Relaxed structures: Ba2Ag3Se2S2

Films of Ba2Ag3Se2S2 with (100) faces were cut to different thicknesses. Each has the bulk's composition, and bare surfaces. Indices refer to the conventional cell of the ordered crystal (I4/mmm). The in-plane lattice was held at the bulk's, and all atoms relaxed.

Ba2Ag3Se2S2 (I4/mmm), relaxed in PBEsol:
{"group": "I4/mmm", "cell": {"a": 4.779, "c": 18.889}, "sites": [["Ag", "2a", 0, 0, 0], ["Ag", "4d", 0, 0.5, 0.25], ["Ba", "4e", 0, 0, 0.393], ["S", "4c", 0, 0.5, 0], ["Se", "4e", 0, 0, 0.1773]]}

The (100) surface of Ba2Ag3Se2S2 (I4/mmm), 4.8 Å film, relaxed in PBEsol:
18
Lattice="18.8814 0 0 0 4.7799 0 0 0 15.3828" pbc="T T F"
S 0 0 4.054
Ba 1.911 2.39 4.831
Ba 16.971 2.39 4.831
Ag 0 0 6.714
Se 3.007 0 6.789
Se 15.875 0 6.789
S 0 2.39 7.055
Ag 3.997 2.39 7.49
Ag 14.884 2.39 7.49
Ag 5.443 0 7.892
Ag 13.438 0 7.892
S 9.441 0 8.328
Se 6.434 2.39 8.594
Se 12.447 2.39 8.594
Ag 9.441 2.39 8.668
Ba 7.53 0 10.552
Ba 11.351 0 10.552
S 9.441 2.39 11.329

The (100) surface of Ba2Ag3Se2S2 (I4/mmm), 7.1 Å film, relaxed in PBEsol:
27
Lattice="18.8814 0 0 0 4.7799 0 0 0 17.7657" pbc="T T F"
S 0 0 6.153
Se 5.381 2.39 6.405
Ag 9.441 2.39 6.392
Se 13.501 2.39 6.405
S 9.441 0 6.479
Ba 2.001 2.39 6.64
Ba 16.88 2.39 6.64
Ag 4.702 0 7.105
Ag 14.18 0 7.105
Ag 0 0 8.883
Se 2.707 0 8.883
Ba 7.57 0 8.883
Ba 11.312 0 8.883
Se 16.174 0 8.883
S 0 2.39 8.883
Ag 4.952 2.39 8.883
S 9.441 2.39 8.883
Ag 13.93 2.39 8.883
Ag 4.702 0 10.661
Ag 14.18 0 10.661
Ba 2.001 2.39 11.125
Ba 16.88 2.39 11.125
S 9.441 0 11.286
Se 5.381 2.39 11.36
Ag 9.441 2.39 11.374
Se 13.501 2.39 11.36
S 0 0 11.612

The (100) surface of Ba2Ag3Se2S2 (I4/mmm), 7.1 Å film, relaxed in r2SCAN:
27
Lattice="19.4061 0 0 0 4.8385 0 0 0 17.7657" pbc="T T F"
S 0 0 6.074
S 9.703 0 6.444
Se 5.477 2.419 6.386
Ag 9.703 2.419 6.362
Se 13.929 2.419 6.386
Ba 2.035 2.419 6.601
Ba 17.371 2.419 6.601
Ag 4.818 0 7.091
Ag 14.588 0 7.091
Ag 0 0 8.883
Se 2.771 0 8.883
Ba 7.796 0 8.883
Ba 11.61 0 8.883
Se 16.635 0 8.883
S 0 2.419 8.883
Ag 5.107 2.419 8.883
S 9.703 2.419 8.883
Ag 14.299 2.419 8.883
Ag 4.818 0 10.675
Ag 14.588 0 10.675
Ba 2.035 2.419 11.164
Ba 17.371 2.419 11.164
S 9.703 0 11.322
Se 5.477 2.419 11.38
Ag 9.703 2.419 11.404
Se 13.929 2.419 11.38
S 0 0 11.691

The (100) surface of Ba2Ag3Se2S2 (I4/mmm), 9.5 Å film, relaxed in PBEsol:
36
Lattice="18.8814 0 0 0 4.7799 0 0 0 20.1485" pbc="T T F"
S 9.441 0 5.994
Ag 9.441 2.39 6.177
S 0 0 6.422
Se 5.353 2.39 6.544
Se 13.528 2.39 6.544
Ba 1.97 2.39 6.981
Ba 16.912 2.39 6.981
Ag 4.571 0 7.053
Ag 14.31 0 7.053
Ba 7.506 0 8.434
Ba 11.375 0 8.434
S 9.441 2.39 8.669
Ag 0 0 8.974
Ag 4.769 2.39 9.101
Ag 14.112 2.39 9.101
Se 2.953 0 9.15
Se 15.929 0 9.15
S 0 2.39 9.282
S 9.441 0 10.867
Ag 4.672 0 11.047
Ag 14.21 0 11.047
Se 6.488 2.39 10.998
Se 12.393 2.39 10.998
Ag 9.441 2.39 11.174
S 0 0 11.48
Ba 1.935 2.39 11.714
Ba 16.947 2.39 11.714
Ag 4.869 2.39 13.096
Ag 14.012 2.39 13.096
Ba 7.471 0 13.167
Ba 11.41 0 13.167
Se 4.088 0 13.604
Se 14.794 0 13.604
S 9.441 2.39 13.726
Ag 0 0 13.971
S 0 2.39 14.154

The (100) surface of Ba2Ag3Se2S2 (I4/mmm), 9.5 Å film, relaxed in r2SCAN:
36
Lattice="19.4061 0 0 0 4.8385 0 0 0 20.1485" pbc="T T F"
S 9.703 0 5.891
Ag 9.703 2.419 6.039
S 0 0 6.445
Se 5.451 2.419 6.491
Se 13.955 2.419 6.491
Ag 4.696 0 7.019
Ag 14.71 0 7.019
Ba 2.01 2.419 6.987
Ba 17.396 2.419 6.987
Ba 7.735 0 8.351
Ba 11.671 0 8.351
S 9.703 2.419 8.574
Ag 0 0 9.051
Ag 4.927 2.419 9.079
Ag 14.479 2.419 9.079
Se 3.057 0 9.153
Se 16.35 0 9.153
S 0 2.419 9.306
S 9.703 0 10.843
Se 6.646 2.419 10.996
Se 12.76 2.419 10.996
Ag 4.776 0 11.069
Ag 14.63 0 11.069
Ag 9.703 2.419 11.098
S 0 0 11.575
Ba 1.968 2.419 11.797
Ba 17.438 2.419 11.797
Ag 5.007 2.419 13.129
Ag 14.399 2.419 13.129
Ba 7.693 0 13.162
Ba 11.713 0 13.162
Se 4.252 0 13.657
Se 15.154 0 13.657
S 9.703 2.419 13.703
Ag 0 0 14.11
S 0 2.419 14.258
